FeCoSnSi3 (C2)

FeCoSnSi3 was modelled from FeCoSn4 (I422) by replacing 75% of the Sn by Si in an ordered pattern.

How was it computed?
PBEsol: plane-wave DFT (our DFT code), gave the structure
PET-OMat-S: machine-learned potential, relaxed for itself
r2SCAN: meta-GGA DFT (our DFT code), relaxed for itself

Computing times, on virtual CPUs of a shared AMD EPYC server
Method | k-points | One run
PBEsol (our DFT code) | 10×10×10 | 93 s on 1 CPU
r2SCAN-L (VASP) | 10×10×10 | not given
r2SCAN (our DFT code) | 10×10×10 | 1.7 min on 1 CPU
PET-OMat-S | n/a | under 1 s on 1 CPU
One run is the wall time to compute the 6-atom cell from scratch, at fixed geometry with those k-points, plus any analysis of its bands, orbitals and charges, which differs between methods.

The properties listed below are for a state with no moment on Co or Fe. The density of states is a broadened average over interpolated bands, and can be 20% or more from the value at the Fermi level itself.

Where are the atoms?
The crystal is monoclinic (C2). Its primitive cell in fractional coordinates:
a, b, c = 4.653, 4.653, 4.802 Å; α, β, γ = 106.5°, 106.5°, 114.78°
Fe 0.008 0.992 0
Co 0.5111 0.4889 0
Si 0.0934 0.5853 0.1804
Si 0.5709 0.4291 0.5
Si 0.4147 0.9066 0.8196
Sn 0.9019 0.0981 0.5

What is known of its stability?
At 0 K, PBEsol finds no imaginary vibration at the zone centre. Its PBEsol energy of mixing from FeCoSn4 and FeCoSi4 in the I422 structure is +126 meV/atom.

What does the calculation predict?
Property | PBEsol | PET-OMat-S | r2SCAN
Formation energy (eV/atom) | −0.225 | −0.098 | 0.102
Volume per atom (Å³) | 13.37 | 13.78 | 13.46
Bulk modulus (GPa) | 171 | 148 | n/a
Density of states within 0.4 eV of E_F (states/eV per atom) | 0.63 | n/a | 0.58
Shear modulus (GPa) | 90 | 78 | n/a
Debye temperature from elasticity (K) | 515 | 483 | n/a

It has no band gap in PBEsol, and the states at the Fermi level are mainly Fe d, Co d and Si p.